KRbNaHoF6 (P4/nmm)

KRbNaHoF6 was derived from Rb2NaHoF6 (Fm-3m) by replacing 50% of the Rb by K in an ordered pattern, then rearranging the Na and Ho atoms into a pattern of space group P4/nmm.

How was it computed?
Our DFT code relaxed the cell in PBEsol, with our DFT code's soft PAW datasets, plane waves to 420 eV, Gaussian smearing of 0.02 eV. That geometry also served for the hybrid HSE06 (VASP).

Computing times, on virtual CPUs of a shared AMD EPYC server
Method | k-points | One run
PBEsol (our DFT code) | 4×4×3 | 93 s on 2 CPUs
r2SCAN (VASP) | 4×4×3 | not given
B3LYP (our DFT code) | 2×2×2 | 4.4 min on 2 CPUs
HSE06 (VASP) | 2×2×2 | not given
One run is the wall time to compute the 20-atom cell from scratch, at fixed geometry with those k-points, plus any analysis of its bands, orbitals and charges, which differs between methods.

PBEsol: Without U the 4f levels lie too near the Fermi level. HSE06: An open 4f shell can settle in one of several states. Bulk KRbNaHoF6 (P4/nmm order) was computed with parallel spins. At its relaxed geometry under PBEsol, one antiparallel start ends within 15 meV per magnetic atom, so the true order is left open.

Where are the atoms?
The crystal is tetragonal (P4/nmm). Its primitive cell in POSCAR format:
KRbNaHoF6
1.0
6.1957 0 0
0 -3.5771 -5.0588
0 7.5319 -5.3259
F Na Ho K Rb
12 2 2 2 2
Direct
0 0 0.7236
0.5 0.5 0.2653
0 0 0.2653
0.5 0.5 0.7236
0.25 0.25 0.4945
0.75 0.75 0.9945
0.75 0.75 0.4945
0.25 0.25 0.9945
0.25 0.75 0.4945
0.75 0.25 0.9945
0.75 0.25 0.4945
0.25 0.75 0.9945
0 0 0.9945
0.5 0.5 0.9945
0.5 0.5 0.4945
0 0 0.4945
0.5 0 0.8301
0 0.5 0.1588
0.5 0 0.1869
0 0.5 0.8021

What does the calculation predict?
Method | Band gap (eV) | Formation energy (eV/atom) | Spin moment per atom (μB) | Volume per atom (Å³)
PBEsol | 0.76 | −3.202 | 0.40 | 17.71
HSE06 | 6.79 | n/a | 0.40 | n/a

In PBEsol the valence edge is mainly Ho f; the conduction edge is mainly Ho f.

What is known of its stability?
At 0 K, the machine-learned potential SevenNet-l3i5 finds it unstable, with imaginary vibration at the zone centre (down to 56i cm⁻¹). In PBEsol another ordering, of space group F-43m, lies 50 meV/atom lower.